Relaxed structures: SrCaRu2O6

In SrCaRu2O6, every Ru atom was replaced by Ti, Sn, Ta or Pb. Each began in the structure of SrCaRu2O6, and the atoms and the lattice relaxed within its symmetry.

SrCaRu2O6 (Imm2), spin-polarized, relaxed in LDA (VASP):
{"group": "Imm2", "cell": {"a": 5.407, "b": 7.599, "c": 5.473}, "sites": [["Ca", "2a", 0, 0, 0.0187], ["O", "2a", 0, 0, 0.602], ["O", "2b", 0, 0.5, 0.4245], ["O", "8e", 0.242, 0.2012, 0.241], ["Ru", "4d", 0, 0.2503, 0.4986], ["Sr", "2b", 0, 0.5, 0.9934]]}

SrCaTi2O6 (Imm2), relaxed in LDA (VASP):
{"group": "Imm2", "cell": {"a": 5.405, "b": 7.595, "c": 5.433}, "sites": [["Ca", "2a", 0, 0, 0.0133], ["O", "2a", 0, 0, 0.5791], ["O", "2b", 0, 0.5, 0.444], ["O", "8e", 0.242, 0.2137, 0.2396], ["Sr", "2b", 0, 0.5, 0.9981], ["Ti", "4d", 0, 0.2504, 0.5035]]}

SrCaTi2O6 (Imm2), relaxed in PBE (SIESTA):
{"group": "Imm2", "cell": {"a": 5.525, "b": 7.771, "c": 5.558}, "sites": [["Ca", "2a", 0, 0, 0.0142], ["O", "2a", 0, 0, 0.5704], ["O", "2b", 0, 0.5, 0.4452], ["O", "8e", 0.2434, 0.2163, 0.2371], ["Sr", "2b", 0, 0.5, 0.0006], ["Ti", "4d", 0, 0.2517, 0.5105]]}

SrCaSn2O6 (Imm2), relaxed in LDA (VASP):
{"group": "Imm2", "cell": {"a": 5.636, "b": 7.91, "c": 5.646}, "sites": [["Ca", "2a", 0, 0, 0.0233], ["O", "2a", 0, 0, 0.6098], ["O", "2b", 0, 0.5, 0.4133], ["O", "8e", 0.2406, 0.1939, 0.2406], ["Sn", "4d", 0, 0.2497, 0.501], ["Sr", "2b", 0, 0.5, 0.989]]}

SrCaSn2O6 (Imm2), relaxed in PBE (SIESTA):
{"group": "Imm2", "cell": {"a": 5.794, "b": 8.151, "c": 5.8}, "sites": [["Ca", "2a", 0, 0, 0.0247], ["O", "2a", 0, 0, 0.6135], ["O", "2b", 0, 0.5, 0.4092], ["O", "8e", 0.2405, 0.1907, 0.2406], ["Sn", "4d", 0, 0.2499, 0.5013], ["Sr", "2b", 0, 0.5, 0.9876]]}

SrCaTa2O6 (Imm2), relaxed in PBE (SIESTA):
{"group": "Imm2", "cell": {"a": 5.697, "b": 8.011, "c": 5.717}, "sites": [["Ca", "2a", 0, 0, 0.0144], ["O", "2a", 0, 0, 0.5725], ["O", "2b", 0, 0.5, 0.4424], ["O", "8e", 0.2452, 0.2151, 0.2442], ["Sr", "2b", 0, 0.5, 0.9959], ["Ta", "4d", 0, 0.25, 0.4991]]}

SrCaPb2O6 (Imm2), relaxed in PBE (SIESTA):
{"group": "Imm2", "cell": {"a": 6.028, "b": 8.564, "c": 5.99}, "sites": [["Ca", "2a", 0, 0, 0.0348], ["O", "2a", 0, 0, 0.6368], ["O", "2b", 0, 0.5, 0.3877], ["O", "8e", 0.2398, 0.1743, 0.2401], ["Pb", "4d", 0, 0.2494, 0.5017], ["Sr", "2b", 0, 0.5, 0.9768]]}

SrCaSn2O6 (Imm2), held on the lattice of SrCaRu2O6, relaxed in LDA (VASP):
{"group": "Imm2", "cell": {"a": 5.407, "b": 7.599, "c": 5.473}, "sites": [["Ca", "2a", 0, 0, 0.019], ["O", "2a", 0, 0, 0.6159], ["O", "2b", 0, 0.5, 0.4095], ["O", "8e", 0.2403, 0.1918, 0.2405], ["Sn", "4d", 0, 0.2491, 0.5013], ["Sr", "2b", 0, 0.5, 0.9908]]}

SrCaSn2O6 (Imm2), held on the lattice of SrCaRu2O6, relaxed in PBE (SIESTA):
{"group": "Imm2", "cell": {"a": 5.548, "b": 7.81, "c": 5.617}, "sites": [["Ca", "2a", 0, 0, 0.0196], ["O", "2a", 0, 0, 0.6179], ["O", "2b", 0, 0.5, 0.4065], ["O", "8e", 0.2402, 0.1895, 0.2407], ["Sn", "4d", 0, 0.2493, 0.5016], ["Sr", "2b", 0, 0.5, 0.9901]]}
